Orthorhombic Zr4O7Te from first principles

Zr4O7Te was derived from Zr4O7S (Pmm2; itself made from ZrO2 by substitution) by replacing S by Te.

The DFT code relaxed the cell in PBEsol, with the DFT code's soft PAW datasets, plane waves to 420 eV, Gaussian smearing of 0.1 eV. That geometry also served for r2SCAN. A copy was also relaxed with the machine-learned potential MACE-MPA-0.

Computing times, on virtual CPUs of a shared Intel Xeon (Granite Rapids) server
Method | k-points | One run
PBEsol | 8×9×3 | 1.9 min on 1 CPU
r2SCAN | 8×9×3 | 74 s on 1 CPU
MACE-MPA-0 | n/a | under 1 s on 1 CPU
One run is the wall time to compute the 12-atom cell from scratch, at fixed geometry with those k-points, plus any analysis of its bands, orbitals and charges, which differs between methods.

A machine-learned potential finds that this structure, once disturbed, distorts and gains at least 14 meV per atom. Spin-orbit coupling is left out of the properties listed below, though the crystal holds Te.

Band gap (eV): PBEsol gives 0.06, r2SCAN gives 0.28
Formation energy (eV/atom): PBEsol gives −3.043, MACE-MPA-0 gives −3.049
Volume per atom (Å³): PBEsol gives 14.06, MACE-MPA-0 gives 15.65

At 0 K, MACE-MPA-0 finds it unstable, with imaginary vibration at the zone centre (down to 144i cm⁻¹).

The crystal is orthorhombic (Pmm2). Its primitive cell in JSON:
{"lattice_angstrom": [[3.7688, 0.0, 0.0], [0.0, 3.4936, 0.0], [0.0, 0.0, 12.8152]], "species": ["O", "O", "O", "O", "O", "O", "O", "Te", "Zr", "Zr", "Zr", "Zr"], "fractional": [[0.0, 0.5, 0.1955], [0.0, 0.5, 0.393], [0.5, 0.0, 0.3478], [0.5, 0.0, 0.1374], [0.0, 0.5, 0.5963], [0.0, 0.5, 0.9936], [0.5, 0.0, 0.5496], [0.5, 0.0, 0.8275], [0.0, 0.0, 0.066], [0.5, 0.5, 0.2627], [0.0, 0.0, 0.471], [0.5, 0.5, 0.6596]]}